Relaxed structures: Nb7MoN8

Biaxial strain was applied to Nb7MoN8 in the (010) plane. Positive strain is tensile. Indices refer to the conventional cell of the ordered crystal (Pmm2). On the hexagonal axes of the simpler crystal in which Nb and Mo aren't told apart, (010) is of the type {0001}. The atoms and the rest of the lattice relaxed, so that the only stress is the imposed one.

Nb7MoN8 (Pmm2), +0.8% biaxial strain in the (010) plane, relaxed in r2SCAN (VASP):
{"group": "Pmm2", "cell": {"a": 2.983, "b": 11.127, "c": 5.16}, "sites": [["Mo", "1c", 0.5, 0, 0.6649], ["N", "2g", 0, 0.1221, 0.5023], ["N", "2g", 0, 0.3743, 0.5003], ["N", "2h", 0.5, 0.1226, 0.9979], ["N", "2h", 0.5, 0.3744, 0.9998], ["Nb", "1a", 0, 0, 0.1685], ["Nb", "1b", 0, 0.5, 0.1666], ["Nb", "1d", 0.5, 0.5, 0.6667], ["Nb", "2g", 0, 0.2493, 0.8333], ["Nb", "2h", 0.5, 0.2499, 0.3331]]}

Nb7MoN8 (Pmm2), +0.8% biaxial strain in the (010) plane, relaxed in PBEsol (VASP):
{"group": "Pmm2", "cell": {"a": 2.972, "b": 10.955, "c": 5.142}, "sites": [["Mo", "1c", 0.5, 0, 0.6652], ["N", "2g", 0, 0.1225, 0.5026], ["N", "2g", 0, 0.3743, 0.5003], ["N", "2h", 0.5, 0.123, 0.9976], ["N", "2h", 0.5, 0.3744, 0.9997], ["Nb", "1a", 0, 0, 0.168], ["Nb", "1b", 0, 0.5, 0.1666], ["Nb", "1d", 0.5, 0.5, 0.6666], ["Nb", "2g", 0, 0.2493, 0.8333], ["Nb", "2h", 0.5, 0.2498, 0.3332]]}

Nb7MoN8 (Pmm2), +1.6% biaxial strain in the (010) plane, relaxed in r2SCAN (VASP):
{"group": "Pmm2", "cell": {"a": 3.006, "b": 11.08, "c": 5.201}, "sites": [["Mo", "1c", 0.5, 0, 0.6647], ["N", "2g", 0, 0.1223, 0.5021], ["N", "2g", 0, 0.3743, 0.5004], ["N", "2h", 0.5, 0.1228, 0.9981], ["N", "2h", 0.5, 0.3744, 0.9997], ["Nb", "1a", 0, 0, 0.1686], ["Nb", "1b", 0, 0.5, 0.1666], ["Nb", "1d", 0.5, 0.5, 0.6667], ["Nb", "2g", 0, 0.2493, 0.8332], ["Nb", "2h", 0.5, 0.25, 0.3332]]}

Nb7MoN8 (Pmm2), +1.6% biaxial strain in the (010) plane, relaxed in PBEsol (VASP):
{"group": "Pmm2", "cell": {"a": 2.996, "b": 10.904, "c": 5.183}, "sites": [["Mo", "1c", 0.5, 0, 0.665], ["N", "2g", 0, 0.1227, 0.5024], ["N", "2g", 0, 0.3743, 0.5004], ["N", "2h", 0.5, 0.1232, 0.9978], ["N", "2h", 0.5, 0.3744, 0.9997], ["Nb", "1a", 0, 0, 0.168], ["Nb", "1b", 0, 0.5, 0.1666], ["Nb", "1d", 0.5, 0.5, 0.6667], ["Nb", "2g", 0, 0.2492, 0.8332], ["Nb", "2h", 0.5, 0.2498, 0.3333]]}

Nb7MoN8 (Pmm2), +2.4% biaxial strain in the (010) plane, relaxed in r2SCAN (VASP):
{"group": "Pmm2", "cell": {"a": 3.03, "b": 11.034, "c": 5.241}, "sites": [["Mo", "1c", 0.5, 0, 0.6645], ["N", "2g", 0, 0.1225, 0.5019], ["N", "2g", 0, 0.3743, 0.5005], ["N", "2h", 0.5, 0.1229, 0.9983], ["N", "2h", 0.5, 0.3743, 0.9996], ["Nb", "1a", 0, 0, 0.1688], ["Nb", "1b", 0, 0.5, 0.1666], ["Nb", "1d", 0.5, 0.5, 0.6668], ["Nb", "2g", 0, 0.2491, 0.8331], ["Nb", "2h", 0.5, 0.25, 0.3332]]}

Nb7MoN8 (Pmm2), +2.4% biaxial strain in the (010) plane, relaxed in PBEsol (VASP):
{"group": "Pmm2", "cell": {"a": 3.02, "b": 10.854, "c": 5.223}, "sites": [["Mo", "1c", 0.5, 0, 0.6647], ["N", "2g", 0, 0.1229, 0.5021], ["N", "2g", 0, 0.3743, 0.5005], ["N", "2h", 0.5, 0.1233, 0.9981], ["N", "2h", 0.5, 0.3743, 0.9996], ["Nb", "1a", 0, 0, 0.1681], ["Nb", "1b", 0, 0.5, 0.1666], ["Nb", "1d", 0.5, 0.5, 0.6667], ["Nb", "2g", 0, 0.2491, 0.8332], ["Nb", "2h", 0.5, 0.2498, 0.3335]]}

Nb7MoN8 (Pmm2), +2.4% biaxial strain in the (010) plane, other dimensions held, relaxed in r2SCAN (VASP):
{"group": "Pmm2", "cell": {"a": 3.03, "b": 11.175, "c": 5.241}, "sites": [["Mo", "1c", 0.5, 0, 0.6646], ["N", "2g", 0, 0.1223, 0.502], ["N", "2g", 0, 0.3743, 0.5004], ["N", "2h", 0.5, 0.1227, 0.9982], ["N", "2h", 0.5, 0.3743, 0.9997], ["Nb", "1a", 0, 0, 0.1688], ["Nb", "1b", 0, 0.5, 0.1666], ["Nb", "1d", 0.5, 0.5, 0.6668], ["Nb", "2g", 0, 0.2492, 0.8332], ["Nb", "2h", 0.5, 0.25, 0.3331]]}

Nb7MoN8 (Pmm2), +2.4% biaxial strain in the (010) plane, other dimensions held, relaxed in PBEsol (VASP):
{"group": "Pmm2", "cell": {"a": 3.02, "b": 11.007, "c": 5.223}, "sites": [["Mo", "1c", 0.5, 0, 0.6649], ["N", "2g", 0, 0.1226, 0.5023], ["N", "2g", 0, 0.3743, 0.5004], ["N", "2h", 0.5, 0.1231, 0.9979], ["N", "2h", 0.5, 0.3744, 0.9996], ["Nb", "1a", 0, 0, 0.1682], ["Nb", "1b", 0, 0.5, 0.1666], ["Nb", "1d", 0.5, 0.5, 0.6667], ["Nb", "2g", 0, 0.2491, 0.8332], ["Nb", "2h", 0.5, 0.2499, 0.3333]]}
